Crystal record: Cu4Si2Te5Se (P1)

This crystal was derived from Cu2SiSe3 (Cc) by replacing 83.3% of the Se by Te in an ordered pattern.

HSE06: hybrid DFT (VASP), gave the structure
r2SCAN: meta-GGA DFT (VASP), relaxed for itself
PET-OMAD-S: machine-learned potential, relaxed for itself

Computing times, on virtual CPUs of a shared Intel Xeon server
Method | k-points | One run
HSE06 (VASP) | 3×3×3 | 13 min on 16 CPUs
r2SCAN (VASP) | 5×5×4 | 6.5 min on 16 CPUs
revPBE0 (VASP) | 3×3×2 | 4.1 min on 16 CPUs
PET-OMAD-S | n/a | under 1 s on 1 CPU
One run is the wall time to compute the 12-atom cell from scratch, at fixed geometry with those k-points, plus any analysis of its bands, orbitals and charges, which differs between methods. Semilocal runs correct the energies, forces and stresses of HSE06 (VASP) for a coarse k-mesh, and a single run's time leaves them out.

Spin-orbit coupling is left out of the properties listed below, though the crystal holds Te. The HSE06 k-mesh is coarse, which can put its gap about 0.05 eV off.

Property | HSE06 | r2SCAN | PET-OMAD-S
Band gap (eV) | 0.95 | 0.34 | n/a
Formation energy (eV/atom) | −0.218 | −0.136 | −0.050
Volume per atom (Å³) | 25.31 | 25.07 | 24.64
Bulk modulus (GPa) | n/a | n/a | 60

In HSE06 the gap is direct; the valence edge is mainly Te p and Cu d. revPBE0 typically makes a semiconductor's gap 0.6 eV too wide. The hybrid revPBE0 in the program VASP disagrees on the band gap, giving 1.61 eV.

At 0 K, PET-OMAD-S finds no imaginary vibration at the zone centre. Its HSE06 energy of mixing from Cu2SiSe3 and Cu2SiTe3 in the Cc structure is +21 meV/atom.

data_Cu4Si2Te5Se
_symmetry_space_group_name_H-M 'P1'
_symmetry_Int_Tables_number 1
_cell_length_a 7.101
_cell_length_b 7.17
_cell_length_c 7.223
_cell_angle_alpha 60.46
_cell_angle_beta 81.5
_cell_angle_gamma 71.72
loop_
_atom_site_label
_atom_site_fract_x
_atom_site_fract_y
_atom_site_fract_z
Si1 0.0079 0.3958 0.1677
Si2 0.5265 0.5552 0.8474
Cu1 0.9993 0.09 0.8255
Cu2 0.5058 0.8996 0.1745
Cu3 0.5111 0.2573 0.4724
Cu4 0.0049 0.7325 0.5108
Te1 0.1204 0.0287 0.1714
Te2 0.6199 0.1978 0.8301
Te3 0.1393 0.6977 0.8429
Se1 0.6479 0.5307 0.1533
Te4 0.6279 0.8555 0.5172
Te5 0.1303 0.3702 0.4869